Relaxed structures: CdZnSn2O6

Biaxial strain was applied to CdZnSn2O6 in the (10-10) plane. Positive strain is tensile. The atoms and the rest of the lattice relaxed, so that the only stress is the imposed one.

CdZnSn2O6 (R3), +1% biaxial strain in the (10-10) plane, relaxed in PBEsol (VASP):
10
Lattice="4.8458 2.734 1.5246 4.8458 -2.7352 1.5267 4.8688 0.0012 -3.123" pbc="T T T"
O 6.122 1.157 -1.759
O 8.427 -0.857 -1.69
O 6.094 -2.105 -0.159
Sn 12.366 0.003 -0.069
Sn 2.233 -0.001 -0.004
Cd 5.376 -0.012 -0.038
Zn 9.26 0.006 -0.027
O 8.423 1.899 0.073
O 8.404 -1.043 1.514
O 6.097 0.954 1.801

CdZnSn2O6 (R3), +2% biaxial strain in the (10-10) plane, relaxed in PBEsol (VASP):
10
Lattice="4.8805 2.7593 1.467 4.8805 -2.7641 1.4755 4.9441 0.0049 -3.1397" pbc="T T T"
O 6.221 1.166 -1.803
O 8.525 -0.872 -1.728
O 6.149 -2.131 -0.226
Sn 12.477 0.007 -0.183
Cd 5.423 -0.022 -0.104
Zn 9.337 0.008 -0.077
Sn 2.264 -0.001 -0.017
O 8.508 1.928 0.008
O 8.462 -1.056 1.438
O 6.16 0.972 1.705

CdZnSn2O6 (R3), +3% biaxial strain in the (10-10) plane, relaxed in PBEsol (VASP):
10
Lattice="4.9028 2.7823 1.3646 4.9026 -2.7952 1.3881 5.0466 0.0134 -3.2046" pbc="T T T"
O 6.349 1.167 -1.918
O 8.635 -0.889 -1.82
O 6.196 -2.163 -0.36
Sn 12.581 0.013 -0.405
Cd 5.493 -0.026 -0.239
Zn 9.385 0.007 -0.178
Sn 2.306 -0.001 -0.052
O 8.595 1.965 -0.121
O 8.499 -1.066 1.306
O 6.222 0.996 1.53

CdZnSn2O6 (R3), +3% biaxial strain in the (10-10) plane, other dimensions held, relaxed in PBEsol (VASP):
10
Lattice="4.9496 2.7888 1.5632 4.9496 -2.7888 1.5632 4.9496 0 -3.1264" pbc="T T T"
O 8.578 -0.883 -1.672
O 6.273 1.162 -1.73
O 6.25 -2.136 -0.113
Sn 2.295 -0.003 0.011
Cd 5.478 -0.021 -0.008
Zn 9.358 0.015 0.015
Sn 12.58 0.002 -0.013
O 8.589 1.95 0.103
O 8.576 -1.059 1.574
O 6.266 0.973 1.833
